Relaxed structures: AlP

Superlattices of AlP and AlAs were built with (001) interfaces. Each has n planes of P and then n of As, and n was varied. Each stands free: its atoms and lattice relaxed, so the two kinds of layer share one in-plane lattice. The two pure crystals are given unstrained, in the same structure.

Al2AsP (P-4m2), 1 + 1 superlattice, relaxed in PBEsol (GPAW):
{"group": "P-4m2", "cell": {"a": 3.945, "c": 5.578}, "sites": [["Al", "2g", 0, 0.5, 0.2587], ["As", "1b", 0.5, 0.5, 0], ["P", "1d", 0, 0, 0.5]]}

Al2AsP (P-4m2), 2 + 2 superlattice, relaxed in PBEsol (GPAW):
{"group": "P-4m2", "cell": {"a": 3.947, "c": 11.149}, "sites": [["Al", "1b", 0.5, 0.5, 0], ["Al", "1c", 0.5, 0.5, 0.5], ["Al", "2e", 0, 0, 0.2591], ["As", "2g", 0, 0.5, 0.8704], ["P", "2g", 0, 0.5, 0.3796]]}

Al2AsP (P-4m2), 3 + 3 superlattice, relaxed in PBEsol (GPAW):
{"group": "P-4m2", "cell": {"a": 3.947, "c": 16.723}, "sites": [["Al", "2g", 0, 0.5, 0.2592], ["Al", "2g", 0, 0.5, 0.5802], ["Al", "2g", 0, 0.5, 0.9135], ["As", "1a", 0, 0, 0], ["As", "2f", 0.5, 0.5, 0.1729], ["P", "1c", 0.5, 0.5, 0.5], ["P", "2e", 0, 0, 0.3396]]}

Al2AsP (P-4m2), 4 + 4 superlattice, relaxed in PBEsol (GPAW):
{"group": "P-4m2", "cell": {"a": 3.947, "c": 22.296}, "sites": [["Al", "1a", 0, 0, 0], ["Al", "1d", 0, 0, 0.5], ["Al", "2e", 0, 0, 0.2593], ["Al", "2f", 0.5, 0.5, 0.1297], ["Al", "2f", 0.5, 0.5, 0.3797], ["As", "2g", 0, 0.5, 0.0649], ["As", "2g", 0, 0.5, 0.8055], ["P", "2g", 0, 0.5, 0.3195], ["P", "2g", 0, 0.5, 0.5601]]}
